Relaxed structures: TaO2

In TaO2, every Ta atom was replaced by Nb, Ru or Hf. Each began in the structure of TaO2, and the atoms and the lattice relaxed within its symmetry.

TaO2 (P42/mnm), unstable to distortion according to a learned potential, relaxed in rev-vdW-DF2 (CP2K):
{"group": "P4_2/mnm", "cell": {"a": 4.942, "c": 2.873}, "sites": [["O", "4f", 0.2131, 0.2131, 0], ["Ta", "2b", 0, 0, 0.5]]}

NbO2 (P42/mnm), unstable to distortion according to a learned potential, relaxed in rev-vdW-DF2 (CP2K):
{"group": "P4_2/mnm", "cell": {"a": 4.953, "c": 2.934}, "sites": [["Nb", "2b", 0, 0, 0.5], ["O", "4f", 0.2104, 0.2104, 0]]}

HfO2 (P42/mnm), relaxed in rev-vdW-DF2 (CP2K):
{"group": "P4_2/mnm", "cell": {"a": 4.811, "c": 3.217}, "sites": [["Hf", "2b", 0, 0, 0.5], ["O", "4f", 0.1943, 0.1943, 0]]}

HfO2 (P42/mnm), held on the lattice of TaO2, relaxed in PBEsol (VASP):
{"group": "P4_2/mnm", "cell": {"a": 4.957, "c": 2.851}, "sites": [["Hf", "2b", 0, 0, 0.5], ["O", "4f", 0.2034, 0.2034, 0]]}

HfO2 (P42/mnm), held on the lattice of TaO2, relaxed in r2SCAN (VASP):
{"group": "P4_2/mnm", "cell": {"a": 4.967, "c": 2.861}, "sites": [["Hf", "2b", 0, 0, 0.5], ["O", "4f", 0.2028, 0.2028, 0]]}

HfO2 (P42/mnm), held on the lattice of TaO2, relaxed in rev-vdW-DF2 (CP2K):
{"group": "P4_2/mnm", "cell": {"a": 4.942, "c": 2.873}, "sites": [["Hf", "2b", 0, 0, 0.5], ["O", "4f", 0.2019, 0.2019, 0]]}
